Monoclinic HfZrV2Se8 from first principles

The starting structure is that of HfSe2 (P-3m1), with 1/2 of the Hf replaced by V and 1/4 of the Hf replaced by Zr in one ordered arrangement.

How was it computed?
rev-vdW-DF2: plane-wave DFT (VASP), gave the structure
v2-sregTM: meta-GGA DFT (VASP), at the rev-vdW-DF2 geometry
r2SCAN+D3(BJ): meta-GGA DFT (VASP), at the rev-vdW-DF2 geometry

Computing times, on virtual CPUs of a shared Intel Xeon server
Method | k-points | One run
rev-vdW-DF2 (VASP) | 5×8×3 | not given
v2-sregTM (VASP) | 5×8×3 | not given
r2SCAN+D3(BJ) (VASP) | 5×8×3 | not given
HSE06+D3(BJ) (VASP) | 3×5×2 | not given
PBEsol+DMFT (w2dynamics) | 10×6×4 | 14 min on 16 CPUs
One run is the wall time to compute the 12-atom cell from scratch, at fixed geometry with those k-points, plus any analysis of its bands, orbitals and charges, which differs between methods. DMFT's k-points and times are for primitive cells, which can have fewer atoms, and one run covers its bands and all the iterations of its loop.

A machine-learned potential finds that this structure, once disturbed, distorts and gains at least 7 meV per atom. v2-sregTM is a simplified and regularised form of Tao and Mo's meta-GGA. The density of states is a broadened average over interpolated bands, and can be 20% or more from the value at the Fermi level itself. Bulk HfZrV2Se8 was computed with parallel spins. At its relaxed geometry under rev-vdW-DF2, one antiparallel start ends about 60 meV per magnetic atom higher, and no other order was tried.

Where are the atoms?
The crystal is monoclinic (P2/m). Its primitive cell in extended XYZ format, in Å:
12
Lattice="6.2154 0 0.0008 0 3.5938 0 0.0016 0 12.0008" pbc="T T T"
V 0 0 0
V 3.108 1.797 0
Se 5.165 1.797 4.334
Se 1.035 1.797 1.462
Se 5.182 1.797 10.54
Se 1.052 1.797 7.668
Se 2.087 0 4.343
Se 4.143 0 1.462
Se 2.074 0 10.54
Se 4.13 0 7.658
Zr 0.001 0 6
Hf 3.109 1.797 6.001

What does the calculation predict?
Property | Method and value
Formation energy (eV/atom) | rev-vdW-DF2 gives −0.979
Spin moment per atom (μB) | rev-vdW-DF2 gives 0.18, v2-sregTM gives 0.18, r2SCAN+D3(BJ) gives 0.18
Volume per atom (Å³) | rev-vdW-DF2 gives 22.34
Density of states within 0.4 eV of E_F (states/eV per atom) | rev-vdW-DF2 gives 0.51, v2-sregTM gives 0.45, r2SCAN+D3(BJ) gives 0.41

It has no band gap in rev-vdW-DF2, and the states at the Fermi level are mainly V d. Dynamical mean-field theory (PBEsol+DMFT in w2dynamics; U = 4.9 eV and J = 0.64 eV on V d; a static U of 3 eV on Se p) describes the paramagnet at 600 K. Such results depend on U and J, and some true Mott insulators stay metals. The paramagnet is a metal whose quasiparticles are damped, so its mass enhancement is rough. It has a mass enhancement of 1.9 and unscreened d moments of up to 1.0 μB.